Relaxed structures: GaS

Sheets with different numbers of (0001) layers were taken from layered GaS, stacked as in the bulk. Each sheet stands free in vacuum, and its atoms and in-plane lattice relaxed.

GaS (P63mc), relaxed in r2SCAN+D3(BJ) (our DFT code):
{"group": "P6_3mc", "cell": {"a": 3.579, "c": 31.067}, "sites": [["Ga", "2a", 0, 0, 0.0403], ["Ga", "2a", 0, 0, 0.4619], ["Ga", "2b", "1/3", "2/3", 0.2116], ["Ga", "2b", "1/3", "2/3", 0.29], ["S", "2a", 0, 0, 0.1772], ["S", "2a", 0, 0, 0.3244], ["S", "2b", "1/3", "2/3", 0.4275], ["S", "2b", "1/3", "2/3", 0.5747]]}

GaS (P63mc), relaxed in LDA (GPAW):
{"group": "P6_3mc", "cell": {"a": 3.556, "c": 30.356}, "sites": [["Ga", "2a", 0, 0, 0.0411], ["Ga", "2a", 0, 0, 0.4615], ["Ga", "2b", "1/3", "2/3", 0.2108], ["Ga", "2b", "1/3", "2/3", 0.2904], ["S", "2a", 0, 0, 0.1748], ["S", "2a", 0, 0, 0.3264], ["S", "2b", "1/3", "2/3", 0.4255], ["S", "2b", "1/3", "2/3", 0.5771]]}

A sheet of GaS (P63mc), 2 layers, relaxed in r2SCAN+D3(BJ) (our DFT code):
8
Lattice="3.5783 0 0 -1.7891 3.0989 0 0 0 25.3112" pbc="T T F"
S 0 0 6.481
Ga 1.789 1.033 7.553
Ga 1.789 1.033 9.99
S 0 0 11.058
S 0 2.066 14.253
Ga 0 0 15.322
Ga 0 0 17.758
S 0 2.066 18.83

A sheet of GaS (P63mc), 2 layers, relaxed in LDA (GPAW):
8
Lattice="3.552 0 0 -1.776 3.0761 0 0 0 25.3112" pbc="T T F"
S 0 0 6.551
Ga 1.776 1.025 7.645
Ga 1.776 1.025 10.063
S 0 0 11.158
S 0 2.051 14.153
Ga 0 0 15.248
Ga 0 0 17.666
S 0 2.051 18.76

A sheet of GaS (P63mc), 3 layers, relaxed in r2SCAN+D3(BJ) (our DFT code):
12
Lattice="3.5784 0 0 -1.7892 3.099 0 0 0 33.0331" pbc="T T F"
S 0 0 6.476
Ga 1.789 1.033 7.547
Ga 1.789 1.033 9.983
S 0 0 11.05
S 0 2.066 14.22
Ga 0 0 15.287
Ga 0 0 17.721
S 0 2.066 18.788
S 0 0 21.979
Ga 0 2.066 23.047
Ga 0 2.066 25.483
S 0 0 26.554

A sheet of GaS (P63mc), 3 layers, relaxed in PBE+D3(BJ) (our DFT code):
12
Lattice="3.5915 0 0 -1.7957 3.1103 0 0 0 33.0331" pbc="T T F"
S 0 0 6.514
Ga 1.796 1.037 7.606
Ga 1.796 1.037 10.054
S 0 0 11.14
S 0 2.074 14.19
Ga 0 0 15.276
Ga 0 0 17.722
S 0 2.074 18.809
S 0 0 21.893
Ga 0 2.074 22.98
Ga 0 2.074 25.429
S 0 0 26.521

A sheet of GaS (P63mc), 3 layers, relaxed in LDA (GPAW):
12
Lattice="3.5527 0 0 -1.7764 3.0768 0 0 0 33.0331" pbc="T T F"
S 0 0 6.595
Ga 1.776 1.026 7.689
Ga 1.776 1.026 10.107
S 0 0 11.201
S 0 2.051 14.194
Ga 0 0 15.289
Ga 0 0 17.708
S 0 2.051 18.802
S 0 0 21.833
Ga 0 2.051 22.928
Ga 0 2.051 25.346
S 0 0 26.44
